Relaxed structures: MgPd5Cd2

In MgPd5Cd2, every Cd atom was replaced by Cu, Ga or Ag. Each began in the structure of MgPd5Cd2, and the atoms and the lattice relaxed within its symmetry.

MgPd5Cd2 (I4/mmm), relaxed in LDA (VASP):
{"group": "I4/mmm", "cell": {"a": 4.169, "c": 14.089}, "sites": [["Cd", "4e", 0, 0, 0.25], ["Mg", "2a", 0, 0, 0], ["Pd", "2b", 0, 0, 0.5], ["Pd", "8g", 0, 0.5, 0.1215]]}

MgPd5Cd2 (I4/mmm), relaxed in MS1 (VASP):
{"group": "I4/mmm", "cell": {"a": 4.246, "c": 14.123}, "sites": [["Cd", "4e", 0, 0, 0.2501], ["Mg", "2a", 0, 0, 0], ["Pd", "2b", 0, 0, 0.5], ["Pd", "8g", 0, 0.5, 0.1208]]}

MgPd5Cd2 (I4/mmm), relaxed in r2SCAN+rVV10 (our DFT code):
{"group": "I4/mmm", "cell": {"a": 4.247, "c": 14.041}, "sites": [["Cd", "4e", 0, 0, 0.2503], ["Mg", "2a", 0, 0, 0], ["Pd", "2b", 0, 0, 0.5], ["Pd", "8g", 0, 0.5, 0.122]]}

MgPd5Cd2 (I4/mmm), relaxed in HISS (our DFT code):
{"group": "I4/mmm", "cell": {"a": 4.324, "c": 13.849}, "sites": [["Cd", "4e", 0, 0, 0.2513], ["Mg", "2a", 0, 0, 0], ["Pd", "2b", 0, 0, 0.5], ["Pd", "8g", 0, 0.5, 0.1228]]}

MgPd5Cu2 (I4/mmm), relaxed in PBEsol (our DFT code):
{"group": "I4/mmm", "cell": {"a": 3.887, "c": 14.788}, "sites": [["Cu", "4e", 0, 0, 0.25], ["Mg", "2a", 0, 0, 0], ["Pd", "2b", 0, 0, 0.5], ["Pd", "8g", 0, 0.5, 0.1332]]}

MgPd5Cu2 (I4/mmm), relaxed in r2SCAN+rVV10 (our DFT code):
{"group": "I4/mmm", "cell": {"a": 3.895, "c": 14.8}, "sites": [["Cu", "4e", 0, 0, 0.25], ["Mg", "2a", 0, 0, 0], ["Pd", "2b", 0, 0, 0.5], ["Pd", "8g", 0, 0.5, 0.1333]]}

MgPd5Cu2 (I4/mmm), relaxed in HISS (our DFT code):
{"group": "I4/mmm", "cell": {"a": 3.909, "c": 15.103}, "sites": [["Cu", "4e", 0, 0, 0.2497], ["Mg", "2a", 0, 0, 0], ["Pd", "2b", 0, 0, 0.5], ["Pd", "8g", 0, 0.5, 0.1327]]}

MgPd5Ga2 (I4/mmm), relaxed in PBEsol (our DFT code) (doubtful: two programs disagree under PBEsol):
{"group": "I4/mmm", "cell": {"a": 4.074, "c": 14.074}, "sites": [["Ga", "4e", 0, 0, 0.252], ["Mg", "2a", 0, 0, 0], ["Pd", "2b", 0, 0, 0.5], ["Pd", "8g", 0, 0.5, 0.1378]]}

MgPd5Ga2 (I4/mmm), relaxed in r2SCAN+rVV10 (our DFT code):
{"group": "I4/mmm", "cell": {"a": 4.084, "c": 14.06}, "sites": [["Ga", "4e", 0, 0, 0.252], ["Mg", "2a", 0, 0, 0], ["Pd", "2b", 0, 0, 0.5], ["Pd", "8g", 0, 0.5, 0.1379]]}

MgPd5Ga2 (I4/mmm), relaxed in HISS (our DFT code):
{"group": "I4/mmm", "cell": {"a": 4.135, "c": 13.908}, "sites": [["Ga", "4e", 0, 0, 0.2531], ["Mg", "2a", 0, 0, 0], ["Pd", "2b", 0, 0, 0.5], ["Pd", "8g", 0, 0.5, 0.1394]]}

MgPd5Ag2 (I4/mmm), relaxed in PBEsol (our DFT code):
{"group": "I4/mmm", "cell": {"a": 3.92, "c": 15.823}, "sites": [["Ag", "4e", 0, 0, 0.2498], ["Mg", "2a", 0, 0, 0], ["Pd", "2b", 0, 0, 0.5], ["Pd", "8g", 0, 0.5, 0.122]]}

MgPd5Ag2 (I4/mmm), relaxed in LDA (VASP):
{"group": "I4/mmm", "cell": {"a": 3.881, "c": 15.67}, "sites": [["Ag", "4e", 0, 0, 0.2498], ["Mg", "2a", 0, 0, 0], ["Pd", "2b", 0, 0, 0.5], ["Pd", "8g", 0, 0.5, 0.1221]]}

MgPd5Ag2 (I4/mmm), relaxed in MS1 (VASP):
{"group": "I4/mmm", "cell": {"a": 3.932, "c": 15.893}, "sites": [["Ag", "4e", 0, 0, 0.25], ["Mg", "2a", 0, 0, 0], ["Pd", "2b", 0, 0, 0.5], ["Pd", "8g", 0, 0.5, 0.1211]]}

MgPd5Ag2 (I4/mmm), relaxed in r2SCAN+rVV10 (our DFT code):
{"group": "I4/mmm", "cell": {"a": 3.928, "c": 15.926}, "sites": [["Ag", "4e", 0, 0, 0.2497], ["Mg", "2a", 0, 0, 0], ["Pd", "2b", 0, 0, 0.5], ["Pd", "8g", 0, 0.5, 0.1218]]}

MgPd5Ag2 (I4/mmm), relaxed in HSE06 (our DFT code):
{"group": "I4/mmm", "cell": {"a": 3.95, "c": 16.143}, "sites": [["Ag", "4e", 0, 0, 0.2495], ["Mg", "2a", 0, 0, 0], ["Pd", "2b", 0, 0, 0.5], ["Pd", "8g", 0, 0.5, 0.1218]]}

MgPd5Ag2 (I4/mmm), relaxed in HISS (our DFT code):
{"group": "I4/mmm", "cell": {"a": 3.951, "c": 16.161}, "sites": [["Ag", "4e", 0, 0, 0.2494], ["Mg", "2a", 0, 0, 0], ["Pd", "2b", 0, 0, 0.5], ["Pd", "8g", 0, 0.5, 0.122]]}

MgPd5Ga2 (I4/mmm), held on the lattice of MgPd5Cd2, relaxed in r2SCAN (our DFT code):
{"group": "I4/mmm", "cell": {"a": 4.274, "c": 14.073}, "sites": [["Ga", "4e", 0, 0, 0.2532], ["Mg", "2a", 0, 0, 0], ["Pd", "2b", 0, 0, 0.5], ["Pd", "8g", 0, 0.5, 0.1407]]}

MgPd5Ga2 (I4/mmm), held on the lattice of MgPd5Cd2, relaxed in PBEsol (our DFT code):
{"group": "I4/mmm", "cell": {"a": 4.217, "c": 14.136}, "sites": [["Ga", "4e", 0, 0, 0.2529], ["Mg", "2a", 0, 0, 0], ["Pd", "2b", 0, 0, 0.5], ["Pd", "8g", 0, 0.5, 0.1402]]}

MgPd5Ga2 (I4/mmm), held on the lattice of MgPd5Cd2, relaxed in r2SCAN+rVV10 (our DFT code):
{"group": "I4/mmm", "cell": {"a": 4.247, "c": 14.042}, "sites": [["Ga", "4e", 0, 0, 0.2531], ["Mg", "2a", 0, 0, 0], ["Pd", "2b", 0, 0, 0.5], ["Pd", "8g", 0, 0.5, 0.1403]]}

MgPd5Ga2 (I4/mmm), held on the lattice of MgPd5Cd2, relaxed in HISS (our DFT code):
{"group": "I4/mmm", "cell": {"a": 4.324, "c": 13.848}, "sites": [["Ga", "4e", 0, 0, 0.2551], ["Mg", "2a", 0, 0, 0], ["Pd", "2b", 0, 0, 0.5], ["Pd", "8g", 0, 0.5, 0.1419]]}
